Computed properties of Pb3Zn2Se5 (R3m)

Pb3Zn2Se5 was built from Pb3Zn2S5 (Cm; itself made from PbS by substitution) by replacing S by Se.

How was it computed?
r2SCAN+rVV10: meta-GGA DFT (our DFT code), gave the structure
HSE06: hybrid DFT (VASP), at the r2SCAN+rVV10 geometry
rVV10: plane-wave DFT (our DFT code), relaxed for itself

Computing times, on virtual CPUs of a shared AMD EPYC server
Method | k-points | One run
r2SCAN+rVV10 (our DFT code) | 7×7×7 | 93 s on 2 CPUs
rVV10 (our DFT code) | 7×7×7 | 2.4 min on 1 CPU
MS-PBEl (VASP) | 7×7×7 | not given
r2SCAN+rVV10+SOC (our DFT code) | 7×7×7 | 3.2 min on 6 CPUs
HISS+SOC (our DFT code) | 4×4×4 | 9.9 min on 12 CPUs
HSE06 (VASP) | 4×4×4 | not given
One run is the wall time to compute the 10-atom cell from scratch, at fixed geometry with those k-points, plus any analysis of its bands, orbitals and charges, which differs between methods.

Spin-orbit coupling is left out of the properties listed below, though the crystal holds Pb.

Where are the atoms?
The crystal is trigonal (R3m). Its primitive cell in extended XYZ format, in Å:
10
Lattice="3.5569 -2.0724 0.4818 3.5569 2.0724 0.4818 -0.0744 0 18.3753" pbc="T T T"
Se 2.144 0 16.305
Se 4.948 0 13.425
Se 3.091 0 9.307
Se 1.255 0 5.039
Se 4.06 0 2.16
Zn 4.621 0 15.841
Zn 3.732 0 4.576
Pb 6.64 0 0.941
Pb 0.415 0 11.242
Pb 5.678 0 8.038

Zn has 4 Se at 2.44 to 2.52 Å; Pb has 6 Se at 2.85 to 3.38 Å.

What is known of its stability?
At 0 K, r2SCAN+rVV10 finds no imaginary vibration at the zone centre.

What does the calculation predict?
Property | r2SCAN+rVV10 | HSE06 | rVV10
Band gap (eV) | 1.05 | 1.32 | 0.61
Formation energy (eV/atom) | −0.655 | n/a | −0.544
Volume per atom (Å³) | 27.10 | n/a | 28.58
Harmonic-mean electron mass (m_e) | 0.197 | n/a | 0.181
Harmonic-mean hole mass (m_e) | 0.60 | n/a | 0.54
Highest TO phonon at Γ (cm⁻¹) | 241 | n/a | 225

In r2SCAN+rVV10 the valence edge is mainly Se p; the conduction edge is mainly Pb p, Zn s and Se s.